Relaxed structures: NbS

A uniaxial stress strained NbS along [1-100]. Positive strain is tensile. The atoms and the rest of the lattice relaxed, so that the only stress is the imposed one.

NbS (P63/mmc), relaxed in HSE12:
{"group": "P6_3/mmc", "cell": {"a": 3.266, "c": 6.585}, "sites": [["Nb", "2a", 0, 0, 0], ["S", "2c", "1/3", "2/3", 0.25]]}

NbS (P63/mmc), -3% uniaxial strain along [1-100], relaxed in r2SCAN:
{"group": "Cmcm", "cell": {"a": 3.337, "b": 5.539, "c": 6.683}, "sites": [["Nb", "4a", 0, 0, 0], ["S", "4c", 0, 0.3394, 0.75]]}

NbS (P63/mmc), -3% uniaxial strain along [1-100], relaxed in PBEsol:
{"group": "Cmcm", "cell": {"a": 3.295, "b": 5.466, "c": 6.646}, "sites": [["Nb", "4a", 0, 0, 0], ["S", "4c", 0, 0.3396, 0.75]]}

NbS (P63/mmc), -3% uniaxial strain along [1-100], relaxed in HSE06:
{"group": "Cmcm", "cell": {"a": 3.311, "b": 5.495, "c": 6.633}, "sites": [["Nb", "4a", 0, 0, 0], ["S", "4c", 0, 0.3395, 0.75]]}

NbS (P63/mmc), -3% uniaxial strain along [1-100], relaxed in HSE12:
{"group": "Cmcm", "cell": {"a": 3.306, "b": 5.487, "c": 6.627}, "sites": [["Nb", "4a", 0, 0, 0], ["S", "4c", 0, 0.3394, 0.75]]}

NbS (P63/mmc), -1.5% uniaxial strain along [1-100], relaxed in r2SCAN:
{"group": "Cmcm", "cell": {"a": 3.317, "b": 5.625, "c": 6.658}, "sites": [["Nb", "4a", 0, 0, 0], ["S", "4c", 0, 0.3363, 0.75]]}

NbS (P63/mmc), -1.5% uniaxial strain along [1-100], relaxed in PBEsol:
{"group": "Cmcm", "cell": {"a": 3.275, "b": 5.551, "c": 6.623}, "sites": [["Nb", "4a", 0, 0, 0], ["S", "4c", 0, 0.3365, 0.75]]}

NbS (P63/mmc), -1.5% uniaxial strain along [1-100], relaxed in HSE06:
{"group": "Cmcm", "cell": {"a": 3.291, "b": 5.58, "c": 6.612}, "sites": [["Nb", "4a", 0, 0, 0], ["S", "4c", 0, 0.3363, 0.75]]}

NbS (P63/mmc), -1.5% uniaxial strain along [1-100], relaxed in HSE12:
{"group": "Cmcm", "cell": {"a": 3.286, "b": 5.571, "c": 6.607}, "sites": [["Nb", "4a", 0, 0, 0], ["S", "4c", 0, 0.336, 0.75]]}

NbS (P63/mmc), +1.5% uniaxial strain along [1-100], relaxed in r2SCAN:
{"group": "Cmcm", "cell": {"a": 3.276, "b": 5.796, "c": 6.611}, "sites": [["Nb", "4a", 0, 0, 0], ["S", "4c", 0, 0.3305, 0.25]]}

NbS (P63/mmc), +1.5% uniaxial strain along [1-100], relaxed in PBEsol:
{"group": "Cmcm", "cell": {"a": 3.23, "b": 5.72, "c": 6.581}, "sites": [["Nb", "4a", 0, 0, 0], ["S", "4c", 0, 0.3302, 0.25]]}

NbS (P63/mmc), +1.5% uniaxial strain along [1-100], relaxed in HSE06:
{"group": "Cmcm", "cell": {"a": 3.25, "b": 5.75, "c": 6.569}, "sites": [["Nb", "4a", 0, 0, 0], ["S", "4c", 0, 0.3307, 0.25]]}

NbS (P63/mmc), +1.5% uniaxial strain along [1-100], relaxed in HSE12:
{"group": "Cmcm", "cell": {"a": 3.248, "b": 5.741, "c": 6.562}, "sites": [["Nb", "4a", 0, 0, 0], ["S", "4c", 0, 0.3309, 0.25]]}

NbS (P63/mmc), +3% uniaxial strain along [1-100], relaxed in r2SCAN:
{"group": "Cmcm", "cell": {"a": 3.256, "b": 5.882, "c": 6.59}, "sites": [["Nb", "4a", 0, 0, 0], ["S", "4c", 0, 0.3278, 0.25]]}

NbS (P63/mmc), +3% uniaxial strain along [1-100], relaxed in PBEsol:
{"group": "Cmcm", "cell": {"a": 3.21, "b": 5.805, "c": 6.562}, "sites": [["Nb", "4a", 0, 0, 0], ["S", "4c", 0, 0.3274, 0.25]]}

NbS (P63/mmc), +3% uniaxial strain along [1-100], relaxed in HSE06:
{"group": "Cmcm", "cell": {"a": 3.232, "b": 5.835, "c": 6.549}, "sites": [["Nb", "4a", 0, 0, 0], ["S", "4c", 0, 0.3282, 0.25]]}

NbS (P63/mmc), +3% uniaxial strain along [1-100], relaxed in HSE12:
{"group": "Cmcm", "cell": {"a": 3.232, "b": 5.826, "c": 6.538}, "sites": [["Nb", "4a", 0, 0, 0], ["S", "4c", 0, 0.3285, 0.25]]}

NbS (P63/mmc), +3% uniaxial strain along [1-100], other dimensions held, relaxed in r2SCAN:
{"group": "Cmcm", "cell": {"a": 3.297, "b": 5.882, "c": 6.633}, "sites": [["Nb", "4a", 0, 0, 0], ["S", "4c", 0, 0.3296, 0.25]]}

NbS (P63/mmc), +3% uniaxial strain along [1-100], other dimensions held, relaxed in PBEsol:
{"group": "Cmcm", "cell": {"a": 3.254, "b": 5.805, "c": 6.6}, "sites": [["Nb", "4a", 0, 0, 0], ["S", "4c", 0, 0.3293, 0.25]]}

NbS (P63/mmc), +3% uniaxial strain along [1-100], other dimensions held, relaxed in HSE06:
{"group": "Cmcm", "cell": {"a": 3.27, "b": 5.835, "c": 6.589}, "sites": [["Nb", "4a", 0, 0, 0], ["S", "4c", 0, 0.3299, 0.25]]}

NbS (P63/mmc), +3% uniaxial strain along [1-100], other dimensions held, relaxed in HSE12:
{"group": "Cmcm", "cell": {"a": 3.266, "b": 5.826, "c": 6.585}, "sites": [["Nb", "4a", 0, 0, 0], ["S", "4c", 0, 0.3299, 0.25]]}
